Relaxed structures: PdPt2Te3

Biaxial strain was applied to PdPt2Te3 in the (001) plane. Positive strain is tensile. Indices refer to the conventional cell of the ordered crystal (Cmc21). On the hexagonal axes of the simpler crystal in which Pd and Pt aren't told apart, (001) is of the type {0001}. The atoms and the rest of the lattice relaxed, so that the only stress is the imposed one.

PdPt2Te3 (Cmc21), -2% biaxial strain in the (001) plane, relaxed in PBE (Quantum ESPRESSO):
{"group": "Cmc2_1", "cell": {"a": 4.172, "b": 21.794, "c": 5.816}, "sites": [["Pd", "4a", 0, 0.3327, 0.4955], ["Pt", "4a", 0, 0.0012, 0.5096], ["Pt", "4a", 0, 0.3338, 0.9945], ["Te", "4a", 0, 0.1107, 0.2601], ["Te", "4a", 0, 0.2218, 0.7335], ["Te", "4a", 0, 0.4446, 0.2567]]}

PdPt2Te3 (Cmc21), -1% biaxial strain in the (001) plane, relaxed in PBE (Quantum ESPRESSO):
{"group": "Cmc2_1", "cell": {"a": 4.214, "b": 22.016, "c": 5.742}, "sites": [["Pd", "4a", 0, 0.3326, 0.0049], ["Pt", "4a", 0, 0.0014, 0.9896], ["Pt", "4a", 0, 0.3338, 0.5059], ["Te", "4a", 0, 0.1108, 0.2395], ["Te", "4a", 0, 0.2218, 0.7677], ["Te", "4a", 0, 0.4446, 0.2424]]}

PdPt2Te3 (Cmc21), +1% biaxial strain in the (001) plane, relaxed in PBE (Quantum ESPRESSO):
{"group": "Cmc2_1", "cell": {"a": 4.3, "b": 22.461, "c": 5.628}, "sites": [["Pd", "4a", 0, 0.3324, 0.0063], ["Pt", "4a", 0, 0.0021, 0.9871], ["Pt", "4a", 0, 0.3342, 0.507], ["Te", "4a", 0, 0.1107, 0.2382], ["Te", "4a", 0, 0.2216, 0.7716], ["Te", "4a", 0, 0.4448, 0.2398]]}

PdPt2Te3 (Cmc21), +2% biaxial strain in the (001) plane, relaxed in PBE (Quantum ESPRESSO):
{"group": "Cmc2_1", "cell": {"a": 4.342, "b": 22.683, "c": 5.584}, "sites": [["Pd", "4a", 0, 0.3322, 0.4926], ["Pt", "4a", 0, 0.0029, 0.515], ["Pt", "4a", 0, 0.3346, 0.9921], ["Te", "4a", 0, 0.1106, 0.2627], ["Te", "4a", 0, 0.2215, 0.7253], ["Te", "4a", 0, 0.4449, 0.2623]]}

PdPt2Te3 (Cmc21), +2% biaxial strain in the (001) plane, other dimensions held, relaxed in PBE (Quantum ESPRESSO):
{"group": "Cmc2_1", "cell": {"a": 4.342, "b": 22.683, "c": 5.68}, "sites": [["Pd", "4a", 0, 0.332, 0.4918], ["Pt", "4a", 0, 0.0026, 0.517], ["Pt", "4a", 0, 0.335, 0.9911], ["Te", "4a", 0, 0.1103, 0.2652], ["Te", "4a", 0, 0.2213, 0.7214], ["Te", "4a", 0, 0.4451, 0.2635]]}
